Relaxed structures: BiAsSe

Films of BiAsSe with (110) faces were cut to different thicknesses. Each has the bulk's composition, and bare surfaces. Indices refer to the conventional cell of the ordered crystal (Pnma). The in-plane lattice was held at the bulk's, and all atoms relaxed.

The (110) surface of BiAsSe (Pnma), 3.5 Å film, relaxed in r2SCAN:
12
Lattice="9.0842 0 0 0 10.3319 0 0 0 15.7639" pbc="T T F"
Se 5.563 6.342 6.234
Bi 7.839 7.546 6.999
As 1.889 4.976 7.121
As 6.501 10.161 7.227
Se 2.87 9.149 7.319
Bi 7.092 3.617 7.488
Bi 3.811 6.715 8.276
Se 8.033 1.183 8.445
As 4.401 0.171 8.536
As 9.013 5.356 8.643
Bi 3.063 2.786 8.764
Se 5.339 3.989 9.53

The (110) surface of BiAsSe (Pnma), 3.5 Å film, relaxed in PBEsol:
12
Lattice="8.7078 0 0 0 9.9425 0 0 0 15.7639" pbc="T T F"
Se 5.442 6.076 6.159
As 1.764 4.75 7.044
Bi 7.683 7.316 7.009
Se 2.664 8.813 7.116
As 6.306 9.834 7.244
Bi 6.775 3.476 7.593
Bi 3.676 6.466 8.171
As 4.145 0.108 8.52
Se 7.787 1.129 8.648
As 8.686 5.193 8.72
Bi 2.767 2.626 8.755
Se 5.009 3.867 9.605

The (110) surface of BiAsSe (Pnma), 5.2 Å film, relaxed in r2SCAN:
18
Lattice="9.0842 0 0 0 10.3319 0 0 0 17.5041" pbc="T T F"
Bi 6.452 8.544 6.938
Se 4.756 6.407 7.02
As 5.06 0.591 7.131
Bi 6.768 3.737 7.277
Se 8.348 1.437 7.639
As 8.655 5.836 7.719
Bi 2.383 0.972 7.81
Se 1.663 8.705 7.874
As 1.663 4.626 8.31
As 5.606 9.792 9.194
Se 5.606 3.539 9.63
Bi 4.887 6.138 9.694
As 7.699 0.67 9.786
Se 8.005 6.603 9.865
Bi 0.501 8.903 10.227
As 2.21 5.757 10.373
Se 2.513 1.241 10.484
Bi 0.818 3.378 10.566

The (110) surface of BiAsSe (Pnma), 5.2 Å film, relaxed in PBEsol:
18
Lattice="8.7078 0 0 0 9.9425 0 0 0 17.5041" pbc="T T F"
Se 4.825 6.089 6.465
Bi 6.491 8.296 6.646
As 4.886 0.588 6.776
Bi 6.46 3.621 6.994
Se 8.314 1.203 7.385
As 8.183 5.686 7.936
Bi 2.433 1.075 8.248
Se 1.964 8.316 8.306
As 1.536 4.441 8.608
As 5.433 9.413 8.896
Se 5.005 3.345 9.198
Bi 4.535 6.046 9.256
As 7.493 0.714 9.568
Se 7.363 6.174 10.119
Bi 0.509 8.593 10.51
As 2.082 5.56 10.728
Bi 0.477 3.324 10.858
Se 2.144 1.118 11.039

The (110) surface of BiAsSe (Pnma), 7.0 Å film, relaxed in r2SCAN:
24
Lattice="9.0842 0 0 0 10.3319 0 0 0 19.2442" pbc="T T F"
Se 5.604 6.841 6.341
Bi 7.34 3.921 6.524
As 6.812 0.214 6.699
As 0.305 5.687 6.951
Se 8.593 1.666 7.382
Bi 7.672 7.939 7.764
Se 1.769 8.886 8.388
Bi 3.054 1.011 8.481
As 1.961 4.699 8.451
Se 5.521 3.7 8.639
Bi 4.379 6.198 8.683
As 5.617 9.851 8.784
As 7.104 0.481 10.46
Bi 8.342 4.134 10.562
Se 7.199 6.631 10.605
As 1.675 5.633 10.793
Bi 0.582 9.321 10.763
Se 1.867 1.446 10.856
Bi 5.049 2.393 11.48
Se 4.128 8.666 11.862
As 3.331 4.644 12.293
As 5.909 10.118 12.545
Bi 5.381 6.411 12.72
Se 7.117 3.491 12.903

The (110) surface of BiAsSe (Pnma), 7.0 Å film, relaxed in PBEsol:
24
Lattice="8.7078 0 0 0 9.9425 0 0 0 19.2442" pbc="T T F"
Se 5.491 6.646 6.381
Bi 6.92 3.948 6.489
As 6.721 0.23 6.76
As 0.464 5.489 6.829
Se 8.404 1.76 7.501
Bi 7.676 7.693 7.805
Se 1.917 8.551 8.272
As 2.01 4.563 8.458
Bi 2.823 1.333 8.577
Se 5.332 3.61 8.7
Bi 4.277 6.327 8.804
As 5.347 9.529 8.755
Bi 7.917 3.616 10.44
As 6.846 0.414 10.489
Se 6.862 6.332 10.544
Bi 0.663 8.61 10.667
As 1.476 5.38 10.786
Se 1.568 1.391 10.972
Bi 4.517 2.25 11.439
Se 3.789 8.183 11.743
As 3.021 4.453 12.416
As 5.472 9.713 12.484
Bi 5.274 5.995 12.755
Se 6.703 3.297 12.863

The (110) surface of BiAsSe (Pnma), 8.7 Å film, relaxed in r2SCAN:
30
Lattice="9.0842 0 0 0 10.3319 0 0 0 20.9843" pbc="T T F"
Se 5.53 6.788 6.256
As 0.239 5.436 6.531
Bi 6.954 3.984 6.606
As 6.303 0.321 7.159
Bi 7.985 7.713 7.344
Se 8.273 1.669 7.446
As 1.968 4.722 8.117
Se 1.92 8.753 8.051
Bi 4.131 1.71 8.377
Bi 3.842 6.804 8.438
Se 5.598 3.897 9.019
As 5.603 9.937 9.418
Se 7.51 6.913 9.845
Bi 8.199 2.982 10.4
As 1.375 5.388 10.427
As 7.713 0.222 10.557
Bi 0.889 8.148 10.585
Se 1.577 1.747 11.14
As 3.485 4.772 11.566
Se 3.49 9.063 11.965
Bi 5.245 1.638 12.547
Bi 4.957 6.876 12.608
Se 7.167 3.587 12.933
As 7.119 9.888 12.867
Se 0.815 6.835 13.539
Bi 1.103 2.547 13.64
As 2.785 5.487 13.825
Bi 2.133 9.15 14.378
As 8.848 0.27 14.454
Se 3.558 1.622 14.729

The (110) surface of BiAsSe (Pnma), 8.7 Å film, relaxed in PBEsol:
30
Lattice="8.7078 0 0 0 9.9425 0 0 0 20.9843" pbc="T T F"
Se 5.319 6.596 6.271
As 0.25 5.236 6.508
Bi 6.55 3.863 6.589
As 5.929 0.218 7.227
Bi 7.739 7.524 7.429
Se 7.908 1.558 7.528
As 1.924 4.497 8.121
Se 1.913 8.586 8.128
Bi 3.648 1.517 8.458
Bi 3.805 6.57 8.567
Se 5.229 3.737 9.023
As 5.262 9.437 9.5
Se 7.175 6.574 9.896
Bi 7.822 3.004 10.275
As 1.317 5.197 10.431
As 7.394 0.226 10.553
Bi 0.89 7.976 10.709
Se 1.536 1.603 11.089
As 3.449 4.466 11.485
Se 3.482 8.708 11.961
Bi 4.906 1.599 12.417
Bi 5.063 6.488 12.526
Se 6.799 3.615 12.856
As 6.788 9.468 12.863
Se 0.803 6.529 13.457
Bi 0.972 2.552 13.555
As 2.782 5.189 13.757
Bi 2.161 8.834 14.395
As 8.461 0.265 14.476
Se 3.393 1.625 14.714
